Computed properties of Sn2TaZrO6 (R3m)

Sn2TaZrO6 was derived from Ca2TaPbO6 (R3) by replacing Pb by Zr, then replacing Ca by Sn.

The geometry is from r2SCAN (our DFT code, 500 eV cutoff) under symmetry constraints. Single-point runs followed with the hybrid HSE06 (our DFT code). Values from PBEsol (our DFT code) and the machine-learned potential MACE-MPA-0 follow a separate relaxation.

Computing times, on virtual CPUs of a shared AMD EPYC server
Method | k-points | One run
r2SCAN (our DFT code) | 7×7×7 | 50 s on 1 CPU
r2SCAN (VASP) | 7×7×7 | not given
PBEsol (our DFT code) | 7×7×7 | 34 s on 1 CPU
r2SCAN (our DFT code, second run) | 7×7×7 | 44 s on 1 CPU
OFR2 (VASP) | 7×7×7 | not given
HSE06 (our DFT code) | 7×7×7 | 74 s on 6 CPUs
MACE-MPA-0 | n/a | under 1 s on 1 CPU
One run is the wall time to compute the 10-atom cell from scratch, at fixed geometry with those k-points, plus any analysis of its bands, orbitals and charges, which differs between methods.

HSE06 tends to make a metal's bands too wide and its moments too large, so a GGA is often nearer to measurement. The density of states is a broadened average over interpolated bands, and can be 20% or more from the value at the Fermi level itself.

The crystal is trigonal (R3m). Its primitive cell in extended XYZ format, in Å:
10
Lattice="2.9251 1.6888 4.7576 -2.9251 1.6888 4.7576 0 -3.3776 4.7576" pbc="T T T"
O 0 -1.746 3.208
O -1.512 0.873 3.208
O 1.512 0.873 3.208
O 1.343 -0.775 5.52
O -1.343 -0.775 5.52
O 0 1.551 5.52
Sn 0 0 0.077
Sn 0 0 7.179
Ta 0 0 4.126
Zr 0 0 11.236

Property | r2SCAN | HSE06 | PBEsol | MACE-MPA-0
Formation energy (eV/atom) | −2.342 | n/a | −2.251 | −2.383
Volume per atom (Å³) | 14.10 | n/a | 13.85 | 14.82
Bulk modulus (GPa) | n/a | n/a | n/a | 94
Density of states at E_F (states/eV per atom) | 0.49 | 0.41 | 0.48 | n/a
Highest phonon at Γ (cm⁻¹) | n/a | n/a | 751 | 632

It has no band gap in r2SCAN, and the states at the Fermi level are mainly Ta d and Zr d. It has none in HSE06 either.

At 0 K, PBEsol finds it unstable, with imaginary vibration at the zone centre (down to 56i cm⁻¹).